Relaxed structures: Bi2SiO5

Shear strain was applied to Bi2SiO5 between [001] and [010]. The strain is the decrease of the right angle between them, in hundredths of a radian. Only the atoms relaxed in the strained cells.

Bi2SiO5 (Cmc21), relaxed in r2SCAN-L (VASP):
{"group": "Cmc2_1", "cell": {"a": 15.234, "b": 5.5, "c": 5.337}, "sites": [["Bi", "8b", 0.1651, 0.2203, 0.0005], ["O", "4a", 0, 0.4758, 0.2888], ["O", "8b", 0.0913, 0.1752, 0.5765], ["O", "8b", 0.2498, 0.0106, 0.2717], ["Si", "4a", 0, 0.322, 0.5558]]}

Bi2SiO5 (Cmc21), +1.2% shear strain between [001] and [010], relaxed in r2SCAN (our DFT code):
{"group": "Cm", "cell": {"a": 5.49, "b": 15.236, "c": 5.34, "beta": 90.69}, "sites": [["Bi", "4b", 0.2163, 0.1646, 0.5049], ["Bi", "4b", 0.2789, 0.3338, 0.0027], ["O", "2a", 0.0231, 0.5, 0.7073], ["O", "2a", 0.4787, 0, 0.2074], ["O", "4b", 0.0138, 0.2491, 0.2283], ["O", "4b", 0.1753, 0.0909, 0.9192], ["O", "4b", 0.3268, 0.4091, 0.4243], ["O", "4b", 0.4869, 0.2515, 0.7292], ["Si", "2a", 0.1788, 0.5, 0.4436], ["Si", "2a", 0.3235, 0, 0.9404]]}

Bi2SiO5 (Cmc21), +1.2% shear strain between [001] and [010], relaxed in PBEsol (our DFT code):
{"group": "Cm", "cell": {"a": 5.481, "b": 15.17, "c": 5.327, "beta": 90.69}, "sites": [["Bi", "4b", 0.2196, 0.1649, 0.5004], ["Bi", "4b", 0.2777, 0.3341, 0.9989], ["O", "2a", 0.031, 0.5, 0.7161], ["O", "2a", 0.4697, 0, 0.2162], ["O", "4b", 0.0094, 0.2509, 0.2291], ["O", "4b", 0.1745, 0.0919, 0.9177], ["O", "4b", 0.3266, 0.4081, 0.4222], ["O", "4b", 0.4911, 0.2499, 0.7295], ["Si", "2a", 0.1795, 0.5, 0.4457], ["Si", "2a", 0.322, 0, 0.9426]]}

Bi2SiO5 (Cmc21), +2.4% shear strain between [001] and [010], relaxed in r2SCAN (our DFT code):
{"group": "Cm", "cell": {"a": 5.49, "b": 15.236, "c": 5.341, "beta": 91.38}, "sites": [["Bi", "4b", 0.2144, 0.1639, 0.5055], ["Bi", "4b", 0.2765, 0.333, 0.0014], ["O", "2a", 0.0245, 0.5, 0.7079], ["O", "2a", 0.4789, 0, 0.2081], ["O", "4b", 0.0136, 0.2494, 0.2279], ["O", "4b", 0.1765, 0.0909, 0.9168], ["O", "4b", 0.3275, 0.4091, 0.4268], ["O", "4b", 0.4875, 0.2517, 0.7294], ["Si", "2a", 0.1797, 0.5, 0.4455], ["Si", "2a", 0.3247, 0, 0.9391]]}

Bi2SiO5 (Cmc21), +2.4% shear strain between [001] and [010], relaxed in PBEsol (our DFT code):
{"group": "Cm", "cell": {"a": 5.481, "b": 15.17, "c": 5.328, "beta": 91.38}, "sites": [["Bi", "4b", 0.2183, 0.1644, 0.5011], ["Bi", "4b", 0.2763, 0.3336, 0.998], ["O", "2a", 0.032, 0.5, 0.7167], ["O", "2a", 0.4695, 0, 0.2167], ["O", "4b", 0.0095, 0.2513, 0.2287], ["O", "4b", 0.1753, 0.0919, 0.9153], ["O", "4b", 0.327, 0.4081, 0.4242], ["O", "4b", 0.4914, 0.2503, 0.7296], ["Si", "2a", 0.1802, 0.5, 0.4474], ["Si", "2a", 0.3228, 0, 0.9412]]}

Bi2SiO5 (Cmc21), +3.6% shear strain between [001] and [010], relaxed in r2SCAN (our DFT code):
{"group": "Cm", "cell": {"a": 5.491, "b": 15.236, "c": 5.341, "beta": 92.06}, "sites": [["Bi", "4b", 0.2123, 0.1631, 0.5064], ["Bi", "4b", 0.274, 0.3322, 0.0001], ["O", "2a", 0.0257, 0.5, 0.7084], ["O", "2a", 0.4794, 0, 0.2086], ["O", "4b", 0.0139, 0.2497, 0.2272], ["O", "4b", 0.178, 0.0909, 0.9144], ["O", "4b", 0.3282, 0.409, 0.4293], ["O", "4b", 0.4878, 0.252, 0.7295], ["Si", "2a", 0.1807, 0.5, 0.4473], ["Si", "2a", 0.326, 0, 0.9378]]}

Bi2SiO5 (Cmc21), +3.6% shear strain between [001] and [010], relaxed in PBEsol (our DFT code):
{"group": "Cm", "cell": {"a": 5.482, "b": 15.17, "c": 5.328, "beta": 92.06}, "sites": [["Bi", "4b", 0.2171, 0.1639, 0.5016], ["Bi", "4b", 0.2748, 0.3331, 0.9971], ["O", "2a", 0.033, 0.5, 0.7174], ["O", "2a", 0.4691, 0, 0.2175], ["O", "4b", 0.0097, 0.2517, 0.2283], ["O", "4b", 0.1763, 0.0919, 0.913], ["O", "4b", 0.3273, 0.408, 0.4263], ["O", "4b", 0.4916, 0.2506, 0.7296], ["Si", "2a", 0.1808, 0.5, 0.4492], ["Si", "2a", 0.3237, 0, 0.94]]}

Bi2SiO5 (Cmc21), +3.6% shear strain between [001] and [010], relaxed in r2SCAN-L (VASP):
{"group": "Cm", "cell": {"a": 5.502, "b": 15.234, "c": 5.339, "beta": 92.06}, "sites": [["Bi", "4b", 0.215, 0.1633, 0.5019], ["Bi", "4b", 0.2738, 0.3329, 0.9968], ["O", "2a", 0.0275, 0.5, 0.7123], ["O", "2a", 0.4765, 0, 0.2125], ["O", "4b", 0.0111, 0.2508, 0.2271], ["O", "4b", 0.1784, 0.0913, 0.9159], ["O", "4b", 0.3267, 0.4086, 0.4305], ["O", "4b", 0.4902, 0.2512, 0.7288], ["Si", "2a", 0.1804, 0.5, 0.4493], ["Si", "2a", 0.3253, 0, 0.9398]]}
